Relaxed structures: Ir5Rh4

Films of Ir5Rh4 with (100) faces were cut to different thicknesses. Each has the bulk's composition, and bare surfaces. Indices refer to the conventional cell of the ordered crystal (I4/mmm). On the cubic axes of the simpler crystal in which Rh and Ir aren't told apart, (100) is of the type {110}. The in-plane lattice was held at the bulk's, and all atoms relaxed.

Ir5Rh4 (I4/mmm), relaxed in PBEsol:
{"group": "I4/mmm", "cell": {"a": 8.072, "c": 3.81}, "sites": [["Ir", "2a", 0, 0, 0], ["Ir", "8i", 0, 0.3348, 0], ["Rh", "8h", 0.1662, 0.1662, 0.5]]}

The (100) surface of Ir5Rh4 (I4/mmm), 4.0 Å film, relaxed in r2SCAN:
9
Lattice="8.1071 0 0 0 3.8258 0 0 0 15.6829" pbc="T T F"
Ir 0 0 6.61
Rh 2.691 0 6.599
Rh 5.416 0 6.599
Ir 1.364 1.913 7.841
Ir 4.054 1.913 7.841
Ir 6.743 1.913 7.841
Ir 0 0 9.073
Rh 2.691 0 9.084
Rh 5.416 0 9.084

The (100) surface of Ir5Rh4 (I4/mmm), 4.0 Å film, relaxed in PBEsol:
9
Lattice="8.0717 0 0 0 3.8095 0 0 0 15.6829" pbc="T T F"
Ir 0 0 6.606
Rh 2.678 0 6.598
Rh 5.393 0 6.598
Ir 1.355 1.905 7.841
Ir 4.036 1.905 7.841
Ir 6.716 1.905 7.841
Ir 0 0 9.077
Rh 2.678 0 9.085
Rh 5.393 0 9.085

The (100) surface of Ir5Rh4 (I4/mmm), 8.1 Å film, relaxed in r2SCAN:
18
Lattice="8.1071 0 0 0 3.8258 0 0 0 19.7188" pbc="T T F"
Ir 0 0 6.639
Rh 2.683 0 6.604
Rh 5.424 0 6.604
Ir 1.358 1.913 7.812
Ir 4.054 1.913 7.836
Ir 6.749 1.913 7.812
Ir 0 0 9.19
Rh 2.707 0 9.178
Rh 5.4 0 9.178
Rh 1.347 1.913 10.541
Ir 4.054 1.913 10.529
Rh 6.761 1.913 10.541
Ir 0 0 11.883
Ir 2.695 0 11.907
Ir 5.412 0 11.907
Rh 1.371 1.913 13.115
Ir 4.054 1.913 13.079
Rh 6.736 1.913 13.115

The (100) surface of Ir5Rh4 (I4/mmm), 8.1 Å film, relaxed in PBEsol:
18
Lattice="8.0717 0 0 0 3.8095 0 0 0 19.7188" pbc="T T F"
Ir 0 0 6.647
Rh 2.673 0 6.617
Rh 5.398 0 6.617
Ir 1.351 1.905 7.82
Ir 4.036 1.905 7.842
Ir 6.721 1.905 7.82
Ir 0 0 9.202
Rh 2.694 0 9.19
Rh 5.378 0 9.19
Rh 1.342 1.905 10.529
Ir 4.036 1.905 10.517
Rh 6.729 1.905 10.529
Ir 0 0 11.877
Ir 2.685 0 11.898
Ir 5.386 0 11.898
Rh 1.363 1.905 13.101
Ir 4.036 1.905 13.071
Rh 6.709 1.905 13.101

The (100) surface of Ir5Rh4 (I4/mmm), 12.1 Å film, relaxed in r2SCAN:
27
Lattice="8.1071 0 0 0 3.8258 0 0 0 23.7546" pbc="T T F"
Ir 0 0 6.616
Rh 2.681 0 6.58
Rh 5.426 0 6.58
Ir 1.358 1.913 7.78
Ir 4.054 1.913 7.814
Ir 6.749 1.913 7.78
Ir 0 0 9.176
Rh 2.704 0 9.183
Rh 5.403 0 9.183
Rh 1.345 1.913 10.551
Ir 4.054 1.913 10.558
Rh 6.762 1.913 10.551
Ir 0 0 11.877
Ir 2.712 0 11.877
Ir 5.395 0 11.877
Rh 1.345 1.913 13.204
Ir 4.054 1.913 13.196
Rh 6.762 1.913 13.204
Ir 0 0 14.579
Rh 2.704 0 14.572
Rh 5.403 0 14.572
Ir 4.054 1.913 15.941
Ir 1.358 1.913 15.975
Ir 6.749 1.913 15.975
Ir 0 0 17.139
Rh 2.681 0 17.175
Rh 5.426 0 17.175

The (100) surface of Ir5Rh4 (I4/mmm), 12.1 Å film, relaxed in PBEsol:
27
Lattice="8.0717 0 0 0 3.8095 0 0 0 23.7546" pbc="T T F"
Ir 0 0 6.633
Rh 2.672 0 6.601
Rh 5.4 0 6.601
Ir 1.35 1.905 7.798
Ir 4.036 1.905 7.828
Ir 6.721 1.905 7.798
Ir 0 0 9.195
Rh 2.692 0 9.199
Rh 5.38 0 9.199
Rh 1.341 1.905 10.552
Ir 4.036 1.905 10.558
Rh 6.731 1.905 10.552
Ir 0 0 11.877
Ir 2.698 0 11.877
Ir 5.373 0 11.877
Rh 1.341 1.905 13.203
Ir 4.036 1.905 13.197
Rh 6.731 1.905 13.203
Ir 0 0 14.56
Rh 2.692 0 14.556
Rh 5.38 0 14.556
Ir 4.036 1.905 15.927
Ir 1.35 1.905 15.956
Ir 6.721 1.905 15.956
Ir 0 0 17.122
Rh 2.672 0 17.154
Rh 5.4 0 17.154

The (100) surface of Ir5Rh4 (I4/mmm), 16.1 Å film, relaxed in r2SCAN:
36
Lattice="8.1071 0 0 0 3.8258 0 0 0 27.7905" pbc="T T F"
Ir 0 0 6.613
Rh 2.683 0 6.574
Rh 5.424 0 6.574
Ir 1.359 1.913 7.753
Ir 4.054 1.913 7.801
Ir 6.748 1.913 7.753
Ir 0 0 9.175
Rh 2.706 0 9.175
Rh 5.401 0 9.175
Rh 1.346 1.913 10.537
Ir 4.054 1.913 10.539
Rh 6.761 1.913 10.537
Ir 0 0 11.853
Ir 2.713 0 11.856
Ir 5.394 0 11.856
Rh 1.346 1.913 13.21
Ir 4.054 1.913 13.186
Rh 6.761 1.913 13.21
Ir 0 0 14.605
Rh 2.708 0 14.58
Rh 5.4 0 14.58
Ir 1.34 1.913 15.934
Ir 4.054 1.913 15.938
Ir 6.767 1.913 15.934
Ir 0 0 17.251
Rh 2.708 0 17.254
Rh 5.399 0 17.254
Rh 1.347 1.913 18.616
Ir 4.054 1.913 18.615
Rh 6.76 1.913 18.616
Ir 0 0 19.99
Ir 2.695 0 20.037
Ir 5.413 0 20.037
Rh 1.371 1.913 21.217
Ir 4.054 1.913 21.178
Rh 6.736 1.913 21.217

The (100) surface of Ir5Rh4 (I4/mmm), 16.1 Å film, relaxed in PBEsol:
36
Lattice="8.0717 0 0 0 3.8095 0 0 0 27.7905" pbc="T T F"
Ir 0 0 6.64
Rh 2.675 0 6.607
Rh 5.397 0 6.607
Ir 1.351 1.905 7.785
Ir 4.036 1.905 7.826
Ir 6.72 1.905 7.785
Ir 0 0 9.202
Rh 2.694 0 9.199
Rh 5.378 0 9.199
Rh 1.341 1.905 10.548
Ir 4.036 1.905 10.549
Rh 6.731 1.905 10.548
Ir 0 0 11.863
Ir 2.7 0 11.867
Ir 5.371 0 11.867
Rh 1.341 1.905 13.215
Ir 4.036 1.905 13.194
Rh 6.731 1.905 13.215
Ir 0 0 14.596
Rh 2.695 0 14.576
Rh 5.376 0 14.576
Ir 1.336 1.905 15.924
Ir 4.036 1.905 15.927
Ir 6.736 1.905 15.924
Ir 0 0 17.242
Rh 2.695 0 17.243
Rh 5.377 0 17.243
Rh 1.342 1.905 18.591
Ir 4.036 1.905 18.589
Rh 6.73 1.905 18.591
Ir 0 0 19.965
Ir 2.685 0 20.005
Ir 5.387 0 20.005
Rh 1.361 1.905 21.183
Ir 4.036 1.905 21.151
Rh 6.71 1.905 21.183
